Crystal record: EuHg3 (P63/mmc)

The starting structure is Materials Project mp-1080132.

How was it computed?
The geometry is from PBEsol (our DFT code, 420 eV cutoff) under symmetry constraints. Single-point runs followed with the hybrid HSE06 (our DFT code). Values from the machine-learned potential PET-OMat-S follow a separate relaxation.

Computing times, on virtual CPUs of a shared AMD EPYC server
Method | k-points | One run
PBEsol (our DFT code) | 7×7×8 | 85 s on 1 CPU
r2SCAN+SOC (VASP) | 7×7×8 | not given
r2SCAN (our DFT code) | 7×7×8 | 49 s on 2 CPUs
MGGAC (VASP) | 7×7×8 | not given
HSE06 (our DFT code) | 7×7×8 | 67 s on 16 CPUs
PET-OMat-S | n/a | under 1 s on 1 CPU
One run is the wall time to compute the 8-atom cell from scratch, at fixed geometry with those k-points, plus any analysis of its bands, orbitals and charges, which differs between methods.

PBEsol: Without U the 4f levels lie too near the Fermi level. HSE06: An open 4f shell can settle in one of several states, which need not be the lowest. HSE06 tends to make a metal's bands too wide and its moments too large, so a GGA is often nearer to measurement. Bulk EuHg3 was computed with parallel spins. At its relaxed geometry under PBEsol, the lower of two antiparallel starts ends about 15 meV per magnetic atom lower, so the moment, gap and stability given are not the ground state's.

Where are the atoms?
The crystal is hexagonal (P63/mmc). Its primitive cell in JSON:
{"lattice_angstrom": [[6.6929, 0.0, 0.0], [-3.3465, 5.7963, 0.0], [0.0, 0.0, 5.0296]], "species": ["Eu", "Eu", "Hg", "Hg", "Hg", "Hg", "Hg", "Hg"], "fractional": [[0.3333, 0.6667, 0.75], [0.6667, 0.3333, 0.25], [0.8398, 0.6796, 0.75], [0.1602, 0.3204, 0.25], [0.1602, 0.8398, 0.25], [0.8398, 0.1602, 0.75], [0.3204, 0.1602, 0.75], [0.6796, 0.8398, 0.25]]}

What does the calculation predict?
Property | Method and value
Formation energy (eV/atom) | PBEsol gives −0.504, PET-OMat-S gives −0.425
Spin moment per atom (μB) | PBEsol gives 1.77, HSE06 gives 1.82
Volume per atom (Å³) | PBEsol gives 24.39, PET-OMat-S gives 26.77
Bulk modulus (GPa) | PBEsol gives 51, PET-OMat-S gives 34

It has no band gap in PBEsol. It has none in HSE06 either.

What is known of its stability?
At 0 K, PBEsol finds no imaginary vibration at the zone centre.